Relaxed structures: NiAl

Films of NiAl with (100) faces were cut to different thicknesses. Each has the bulk's composition, and bare surfaces. Indices refer to the conventional cell of the ordered crystal (C2/m). The in-plane lattice was held at the bulk's, and all atoms relaxed.

NiAl (C2/m), relaxed in r2SCAN (VASP):
{"group": "C2/m", "cell": {"a": 11.108, "b": 2.702, "c": 5.045, "beta": 105.07}, "sites": [["Al", "2d", 0, 0.5, 0.5], ["Al", "4i", 0.1701, 0, 0.2892], ["Ni", "2b", 0, 0.5, 0], ["Ni", "4i", 0.1628, 0, 0.8038]]}

NiAl (C2/m), relaxed in PBEsol (VASP):
{"group": "C2/m", "cell": {"a": 11.101, "b": 2.71, "c": 5.041, "beta": 105.1}, "sites": [["Al", "2d", 0, 0.5, 0.5], ["Al", "4i", 0.1704, 0, 0.2873], ["Ni", "2b", 0, 0.5, 0], ["Ni", "4i", 0.1623, 0, 0.8031]]}

The (100) surface of NiAl (C2/m), 5.3 Å film, relaxed in r2SCAN (VASP):
6
Lattice="2.7023 0 0 0 5.0452 0 0 0 16.6431" pbc="T T F"
Al 1.351 2.481 6.472
Ni 1.351 5.031 6.707
Ni 0 1.444 8.322
Al 0 3.967 8.322
Ni 1.351 2.902 9.936
Al 1.351 0.407 10.171

The (100) surface of NiAl (C2/m), 5.3 Å film, relaxed in PBEsol (VASP):
6
Lattice="2.7106 0 0 0 5.0408 0 0 0 16.6431" pbc="T T F"
Al 1.355 2.467 6.463
Ni 1.355 5.029 6.716
Ni 0 1.443 8.322
Al 0 3.963 8.322
Ni 1.355 2.897 9.927
Al 1.355 0.418 10.18

The (100) surface of NiAl (C2/m), 10.7 Å film, relaxed in r2SCAN (VASP):
12
Lattice="2.7023 0 0 0 5.0452 0 0 0 21.9865" pbc="T T F"
Al 1.351 2.496 6.472
Ni 1.351 4.983 6.714
Ni 0 1.424 8.267
Al 0 3.938 8.375
Al 1.351 0.486 10.147
Ni 1.351 2.879 10.064
Al 0 3.846 11.84
Ni 0 1.453 11.923
Al 1.351 0.394 13.611
Ni 1.351 2.908 13.72
Ni 0 4.394 15.272
Al 0 1.836 15.514

The (100) surface of NiAl (C2/m), 10.7 Å film, relaxed in PBEsol (VASP):
12
Lattice="2.7106 0 0 0 5.0408 0 0 0 21.9865" pbc="T T F"
Al 1.355 2.477 6.461
Ni 1.355 4.98 6.728
Ni 0 1.421 8.269
Al 0 3.928 8.377
Al 1.355 0.494 10.149
Ni 1.355 2.878 10.062
Al 0 3.834 11.838
Ni 0 1.45 11.925
Al 1.355 0.4 13.609
Ni 1.355 2.907 13.718
Ni 0 4.388 15.259
Al 0 1.851 15.525

The (100) surface of NiAl (C2/m), 16.0 Å film, relaxed in r2SCAN (VASP):
18
Lattice="2.7023 0 0 0 5.0452 0 0 0 27.3299" pbc="T T F"
Al 1.351 2.492 6.465
Ni 1.351 4.984 6.702
Ni 0 1.424 8.261
Al 0 3.939 8.366
Al 1.351 0.489 10.137
Ni 1.351 2.883 10.062
Al 0 3.856 11.84
Ni 0 1.43 11.931
Al 1.351 0.365 13.665
Ni 1.351 2.888 13.665
Ni 0 4.345 15.399
Al 0 1.919 15.49
Al 1.351 0.242 17.193
Ni 1.351 2.892 17.268
Al 0 1.837 18.964
Ni 0 4.352 19.069
Ni 1.351 0.792 20.628
Al 1.351 3.283 20.865

The (100) surface of NiAl (C2/m), 16.0 Å film, relaxed in PBEsol (VASP):
18
Lattice="2.7106 0 0 0 5.0408 0 0 0 27.3299" pbc="T T F"
Al 1.355 2.47 6.456
Ni 1.355 4.977 6.716
Ni 0 1.417 8.264
Al 0 3.926 8.369
Al 1.355 0.493 10.142
Ni 1.355 2.878 10.06
Al 0 3.84 11.839
Ni 0 1.425 11.935
Al 1.355 0.365 13.665
Ni 1.355 2.885 13.665
Ni 0 4.346 15.395
Al 0 1.93 15.491
Al 1.355 0.237 17.188
Ni 1.355 2.893 17.27
Al 0 1.844 18.96
Ni 0 4.354 19.066
Ni 1.355 0.793 20.614
Al 1.355 3.3 20.874

The (100) surface of NiAl (C2/m), 21.4 Å film, relaxed in r2SCAN (VASP):
24
Lattice="2.7023 0 0 0 5.0452 0 0 0 32.6734" pbc="T T F"
Al 1.351 2.487 6.458
Ni 1.351 4.979 6.699
Ni 0 1.419 8.258
Al 0 3.933 8.363
Al 1.351 0.487 10.136
Ni 1.351 2.881 10.065
Al 0 3.856 11.839
Ni 0 1.43 11.93
Al 1.351 0.364 13.663
Ni 1.351 2.89 13.664
Ni 0 4.348 15.404
Al 0 1.921 15.481
Al 1.351 0.253 17.192
Ni 1.351 2.872 17.27
Al 0 1.81 19.011
Ni 0 4.33 19.009
Ni 1.351 0.744 20.744
Al 1.351 3.363 20.835
Al 0 1.687 22.538
Ni 0 4.338 22.609
Al 1.351 3.286 24.31
Ni 1.351 0.755 24.415
Ni 0 2.241 25.975
Al 0 4.733 26.216

The (100) surface of NiAl (C2/m), 21.4 Å film, relaxed in PBEsol (VASP):
24
Lattice="2.7106 0 0 0 5.0408 0 0 0 32.6734" pbc="T T F"
Al 1.355 2.461 6.445
Ni 1.355 4.97 6.709
Ni 0 1.411 8.258
Al 0 3.918 8.36
Al 1.355 0.487 10.133
Ni 1.355 2.872 10.054
Al 0 3.836 11.831
Ni 0 1.42 11.926
Al 1.355 0.361 13.659
Ni 1.355 2.883 13.659
Ni 0 4.346 15.396
Al 0 1.93 15.484
Al 1.355 0.243 17.19
Ni 1.355 2.867 17.278
Al 0 1.811 19.015
Ni 0 4.331 19.014
Ni 1.355 0.753 20.747
Al 1.355 3.377 20.842
Al 0 1.686 22.54
Ni 0 4.341 22.62
Al 1.355 3.295 24.314
Ni 1.355 0.762 24.415
Ni 0 2.243 25.965
Al 0 4.752 26.228
